Hexagonal V4ZnInN2 from first principles

This crystal was built from Ti4ZnInN2 (P-6m2) by replacing Ti by V.

Method
r2SCAN: meta-GGA DFT, gave the structure
HSE06: hybrid DFT, relaxed for itself

Computing times, on virtual CPUs of a shared AMD EPYC server
Method | k-points | One run
r2SCAN | 14×14×3 | 53 s on 1 CPU
r2SCAN+rVV10+SOC | 14×14×3 | 2.5 min on 1 CPU
HSE06 | 11×11×3 | 66 s on 4 CPUs
PBEsol+DMFT (w2dynamics) | 18×18×4 | not given
One run is the wall time to compute the 8-atom cell from scratch, at fixed geometry with those k-points, plus any analysis of its bands, orbitals and charges, which differs between methods. DMFT's k-points and times are for primitive cells, which can have fewer atoms, and one run covers its bands and all the iterations of its loop.

The resistivity is only the part that phonons cause in a perfect, ordered crystal, by the Boltzmann equation with harmonic phonons and no thermal expansion. In tests, half of 74 compounds measured 1.1 to 2 times r2SCAN's value, or 1.2 to 2.1 times PBEsol's, in part from their defects. A quarter measured more, carbides often several times as much, and a few about a third less than was computed. With a mean free path under about 3 nm a real metal's resistivity begins to saturate. That is left out, and may be why PBEsol puts titanium's and vanadium's about 25% high. Vanadium's is 60% high in r2SCAN, which makes its coupling too strong. The mean over directions is the inverse of the mean conductivity, and is near a polycrystal's value. HSE06 tends to make a metal's bands too wide and its moments too large, so a GGA is often nearer to measurement.

Structure
The crystal is hexagonal (P-6m2). Its primitive cell in extended XYZ format, in Å:
8
Lattice="2.9336 0 0 -1.4668 2.5406 0 0 0 13.1496" pbc="T T T"
N 1.467 0.847 3.17
N 1.467 0.847 9.979
V 0 0 4.226
V 0 0 8.923
V 0 1.694 2.129
V 0 1.694 11.02
Zn 0 0 0
In 0 1.694 6.575

Properties
Formation energy (eV/atom): r2SCAN gives −0.709, HSE06 gives −0.663
Volume per atom (Å³): r2SCAN gives 12.25, HSE06 gives 12.10
Resistivity from phonons at 300 K (mean over directions), in μΩ cm: r2SCAN gives 41.4

It has no band gap in r2SCAN, and the states at the Fermi level are mainly V d. It has none in HSE06 either. Dynamical mean-field theory (PBEsol+DMFT in w2dynamics; U = 5.8 eV and J = 0.64 eV on V d; a static U of 6 eV on N p) describes the paramagnet at 600 K. Such results depend on U and J, and some true Mott insulators stay metals. The paramagnet is a Fermi liquid. It has a mass enhancement of 1.4 and no large unscreened d moment.

Stability
At 0 K, r2SCAN finds no imaginary vibration in a supercell of 400 atoms.